Relaxed structures: Ti2Ta

The outermost plane of Ti on both faces of a (10-11) film of Ti2Ta was replaced by Sc, Zr or Hf. The film has 12 atoms in its cell. They relaxed, at the in-plane lattice that an earlier step gave it.

A (10-11) film of Ti2Ta, about 9 Å thick, relaxed in PBEsol:
12
Lattice="5.3718 0 0 -1.9793 4.165 0 0 0 20.5597" pbc="T T F"
Ti 3.56 1.692 6.942
Ti 1.037 3.046 6.9
Ta 0.671 0.319 7.056
Ta 2.127 1.011 9.146
Ti -0.365 2.379 9.084
Ti 2.56 3.769 9.083
Ta 3.526 1.676 11.414
Ti 0.646 0.307 11.476
Ti 1.113 3.082 11.476
Ta -0.39 2.367 13.503
Ti 2.092 0.994 13.618
Ti 2.637 3.806 13.659

A (10-11) film of Ti2Ta, about 9 Å thick, relaxed in r2SCAN:
12
Lattice="5.3718 0 0 -1.9793 4.165 0 0 0 20.5597" pbc="T T F"
Ti 0.957 3.008 6.763
Ti 3.516 1.671 6.869
Ta 0.72 0.342 6.991
Ti -0.4 2.363 9.036
Ti 2.55 3.765 9.034
Ta 2.135 1.015 9.156
Ta 3.518 1.672 11.403
Ti 0.681 0.324 11.524
Ti 1.123 3.087 11.526
Ta -0.439 2.344 13.569
Ti 2.137 1.015 13.691
Ti 2.716 3.844 13.797

A (10-11) film of Ti2Ta, about 9 Å thick, with Sc for the outermost Ti, relaxed in PBEsol:
12
Lattice="5.3718 0 0 -1.9793 4.165 0 0 0 19.7557" pbc="T T F"
Sc 0.87 2.966 5.754
Sc 3.453 1.641 6.448
Ta 0.703 0.334 6.748
Ti -0.298 2.411 8.581
Ti 2.514 3.748 8.682
Ta 2.063 0.98 8.924
Ta 3.59 1.706 10.831
Ti 1.159 3.104 11.074
Ti 0.579 0.275 11.175
Ta -0.422 2.352 13.007
Sc 2.2 1.045 13.307
Sc 2.803 3.885 14.001

A (10-11) film of Ti2Ta, about 9 Å thick, with Zr for the outermost Ti, relaxed in PBEsol:
12
Lattice="5.3718 0 0 -1.9793 4.165 0 0 0 19.7557" pbc="T T F"
Zr 1.028 3.041 6.208
Zr 3.58 1.701 6.319
Ta 0.654 0.311 6.645
Ti -0.36 2.382 8.683
Ti 2.543 3.761 8.711
Ta 2.129 1.012 8.773
Ta 3.523 1.674 10.982
Ti 1.131 3.09 11.045
Ti 0.641 0.305 11.072
Ta -0.373 2.376 13.111
Zr 2.073 0.985 13.437
Zr 2.645 3.81 13.547

A (10-11) film of Ti2Ta, about 9 Å thick, with Zr for the outermost Ti, relaxed in r2SCAN:
12
Lattice="5.3718 0 0 -1.9793 4.165 0 0 0 19.7557" pbc="T T F"
Zr 0.975 3.016 6.033
Zr 3.564 1.694 6.255
Ta 0.664 0.315 6.6
Ti -0.37 2.377 8.647
Ti 2.521 3.751 8.682
Ta 2.139 1.016 8.775
Ta 3.514 1.67 10.981
Ti 0.651 0.309 11.108
Ti 1.153 3.101 11.074
Ta -0.383 2.371 13.155
Zr 2.089 0.993 13.501
Zr 2.699 3.835 13.723

A (10-11) film of Ti2Ta, about 9 Å thick, with Hf for the outermost Ti, relaxed in PBEsol:
12
Lattice="5.3718 0 0 -1.9793 4.165 0 0 0 19.7557" pbc="T T F"
Hf 0.996 3.026 6.215
Hf 3.583 1.703 6.37
Ta 0.672 0.319 6.639
Ti -0.356 2.383 8.693
Ti 2.536 3.758 8.683
Ta 2.137 1.016 8.77
Ta 3.515 1.671 10.986
Ti 0.637 0.303 11.063
Ti 1.138 3.094 11.073
Ta -0.391 2.367 13.117
Hf 2.07 0.984 13.385
Hf 2.677 3.825 13.541

A (10-11) film of Ti2Ta, about 9 Å thick, with Hf for the outermost Ti, relaxed in r2SCAN:
12
Lattice="5.3718 0 0 -1.9793 4.165 0 0 0 19.7557" pbc="T T F"
Hf 0.878 2.97 5.96
Hf 3.515 1.67 6.35
Ta 0.709 0.337 6.567
Ti 2.511 3.746 8.642
Ti -0.37 2.377 8.652
Ta 2.125 1.01 8.808
Ta 3.528 1.677 10.948
Ti 0.651 0.309 11.104
Ti 1.163 3.105 11.114
Ta -0.429 2.349 13.189
Hf 2.138 1.016 13.405
Hf 2.795 3.881 13.796
